Computed properties of CoNi2Sn (P4/mmm)

This crystal was derived from RhNi2Sn (P4/mmm) by replacing Rh by Co.

PBEsol: plane-wave DFT (VASP), gave the structure
PET-OMat-S: machine-learned potential, relaxed for itself
r2SCAN: meta-GGA DFT (GPAW), at the PBEsol geometry
TASK: meta-GGA DFT (VASP), at the PBEsol geometry

Computing times, on virtual CPUs of a shared AMD EPYC server
Method | k-points | One run
PBEsol (VASP) | 10×10×10 | not given
r2SCAN (GPAW) | 10×10×10 | 7.8 min on 8 CPUs
TASK (VASP) | 10×10×10 | not given
PET-OMat-S | n/a | under 1 s on 1 CPU
One run is the wall time to compute the 4-atom cell from scratch, at fixed geometry with those k-points, plus any analysis of its bands, orbitals and charges, which differs between methods.

The Fermi velocity is from interpolated bands, which at times puts it 10 to 20% too low. TASK is a meta-GGA for band gaps, whose exchange depends strongly on the kinetic energy density, with LDA correlation. The density of states is a broadened average over interpolated bands, and can be 20% or more from the value at the Fermi level itself. Bulk CoNi2Sn was computed with parallel spins. At its relaxed geometry under PBEsol, the lower of two antiparallel starts ends within 15 meV per magnetic atom, so the true order is left open.

Property | PBEsol | PET-OMat-S | r2SCAN | TASK
Formation energy (eV/atom) | −0.103 | −0.062 | n/a | n/a
Spin moment per atom (μB) | 0.28 | n/a | 0.32 | 0.53
Volume per atom (Å³) | 12.41 | 12.88 | n/a | n/a
Bulk modulus (GPa) | n/a | 159 | n/a | n/a
Density of states at E_F (states/eV per atom) | 1.02 | n/a | 0.50 | 1.13
Mean Fermi velocity (10⁵ m/s) | 1.7 | n/a | 2.6 | 2.3

It has no band gap in PBEsol, and the states at the Fermi level are mainly Co d and Ni d.

At 0 K, PET-OMat-S finds no imaginary vibration in a supercell of 32 atoms.

The crystal is tetragonal (P4/mmm). Its primitive cell in POSCAR format:
CoNi2Sn
1.0
3.6461 0 0
0 3.6461 0
0 0 3.7341
Ni Co Sn
2 1 1
Direct
0 0.5 0.5
0.5 0 0.5
0 0 0
0.5 0.5 0